Sr3ZrFeRuO9 (P3m1)

This crystal was derived from Sr3HfFe2O9 (P-3m1) by replacing 50% of the Fe by Ru in an ordered pattern, then replacing Hf by Zr.

Method
VASP relaxed the cell in r2SCAN, with PBE PAW potentials (O, Fe, Sr_sv, Zr_sv, Ru_pv), a 520 eV cutoff, Gaussian smearing of 0.1 eV. A copy was also relaxed with PBEsol (Quantum ESPRESSO).

Computing times, on virtual CPUs of a shared Intel Xeon server
Method | k-points | One run
r2SCAN (VASP) | 7×7×5 | not given
r2SCAN (GPAW) | 7×7×5 | 13 min on 8 CPUs
PBEsol (Quantum ESPRESSO) | 7×7×5 | not given
mBEEF (VASP) | 7×7×5 | not given
HSE06 (VASP) | 4×4×3 | not given
One run is the wall time to compute the 15-atom cell from scratch, at fixed geometry with those k-points, plus any analysis of its bands, orbitals and charges, which differs between methods.

A machine-learned potential finds that this structure, once disturbed, distorts and gains at least 7 meV per atom. r2SCAN tends to overstate a metal's moments. r2SCAN often misses the gap of magnetic compounds like this one. The density of states is a broadened average over interpolated bands, and can be 20% or more from the value at the Fermi level itself. The spins were started parallel, and another order may lie lower. The k-mesh alone can make changes of about 3% in the density of states, so its trend here is hardly resolved.

Structure
The crystal is trigonal (P3m1). Its primitive cell in extended XYZ format, in Å:
15
Lattice="5.5686 0 0 -2.7843 4.8226 0 0 0 6.8475" pbc="T T T"
O 2.784 0.035 0.026
O 4.146 2.394 0.026
O 1.422 2.394 0.026
O -1.358 3.999 4.618
O 4.11 0.842 2.206
O 0 1.647 4.618
O 2.784 3.138 2.206
O 1.358 3.999 4.618
O 1.459 0.842 2.206
Ru 0 3.215 5.791
Fe 2.784 1.608 1.116
Sr 0 0 6.847
Sr 0 3.215 2.203
Sr 2.784 1.608 4.637
Zr 0 0 3.364

Properties
Property | Method and value
Formation energy (eV/atom) | r2SCAN gives −2.633, PBEsol gives −2.454
Spin moment per atom (μB) | r2SCAN gives 0.27, PBEsol gives 0.27
Volume per atom (Å³) | r2SCAN gives 12.26, PBEsol gives 12.01
Density of states within 0.4 eV of E_F (states/eV per atom) | r2SCAN gives 0.20, PBEsol gives 0.28

It has no band gap in r2SCAN, and the states at the Fermi level are mainly Fe d. In GPAW, r2SCAN converged to another spin state. The machine-learned potential MACE-MPA-0 disagrees on the volume per atom, giving 13.27 Å³. PBEsol+DMFT in the program w2dynamics has no result, as it moved more charge than its fixed density allows.

Stability
At 0 K, the machine-learned potential MACE-MPA-0 finds it unstable, with imaginary vibration at the zone centre (down to 83i cm⁻¹).